Relaxed structures: RuFeCS

In RuFeCS, every S atom was replaced by Se or Te. Each began in the structure of RuFeCS, and the atoms and the lattice relaxed within its symmetry.

RuFeCSe (Pmn21), held on the lattice of RuFeCS, spin-polarized, relaxed in PBEsol:
{"group": "Pmn2_1", "cell": {"a": 2.875, "b": 5.491, "c": 5.436}, "sites": [["C", "2a", 0, 0.9418, 0.4275], ["Fe", "2a", 0, 0.2421, 0.7171], ["Ru", "2a", 0, 0.8192, 0.7897], ["Se", "2a", 0, 0.4718, 0.0657]]}
